Relaxed structures: Fe2CoNi2

Biaxial strain was applied to Fe2CoNi2 in the (0001) plane. Positive strain is tensile. Indices refer to the conventional cell of the ordered crystal (R-3m). The atoms and the rest of the lattice relaxed, so that the only stress is the imposed one.

Fe2CoNi2 (R-3m), spin-polarized, unstable to distortion according to a learned potential, relaxed in PBEsol (VASP):
{"group": "R-3m", "cell": {"a": 2.462, "c": 30.615}, "sites": [["Co", "3b", 0, 0, 0.5], ["Fe", "6c", 0, 0, 0.2985], ["Ni", "6c", 0, 0, 0.1011]]}

Fe2CoNi2 (R-3m), -1.5% biaxial strain in the (0001) plane, spin-polarized, relaxed in PBEsol (VASP):
{"group": "R-3m", "cell": {"a": 2.425, "c": 30.841}, "sites": [["Co", "3b", 0, 0, 0.5], ["Fe", "6c", 0, 0, 0.2985], ["Ni", "6c", 0, 0, 0.1011]]}

Fe2CoNi2 (R-3m), -0.75% biaxial strain in the (0001) plane, spin-polarized, relaxed in PBEsol (VASP):
{"group": "R-3m", "cell": {"a": 2.443, "c": 30.734}, "sites": [["Co", "3b", 0, 0, 0.5], ["Fe", "6c", 0, 0, 0.2985], ["Ni", "6c", 0, 0, 0.1011]]}

Fe2CoNi2 (R-3m), +0.75% biaxial strain in the (0001) plane, spin-polarized, relaxed in PBEsol (VASP):
{"group": "R-3m", "cell": {"a": 2.48, "c": 30.495}, "sites": [["Co", "3b", 0, 0, 0.5], ["Fe", "6c", 0, 0, 0.2985], ["Ni", "6c", 0, 0, 0.1011]]}

Fe2CoNi2 (R-3m), +1.5% biaxial strain in the (0001) plane, spin-polarized, relaxed in PBEsol (VASP):
{"group": "R-3m", "cell": {"a": 2.499, "c": 30.368}, "sites": [["Co", "3b", 0, 0, 0.5], ["Fe", "6c", 0, 0, 0.2985], ["Ni", "6c", 0, 0, 0.1011]]}

Fe2CoNi2 (R-3m), +1.5% biaxial strain in the (0001) plane, other dimensions held, spin-polarized, relaxed in PBEsol (VASP):
{"group": "R-3m", "cell": {"a": 2.499, "c": 30.615}, "sites": [["Co", "3b", 0, 0, 0.5], ["Fe", "6c", 0, 0, 0.2984], ["Ni", "6c", 0, 0, 0.1011]]}
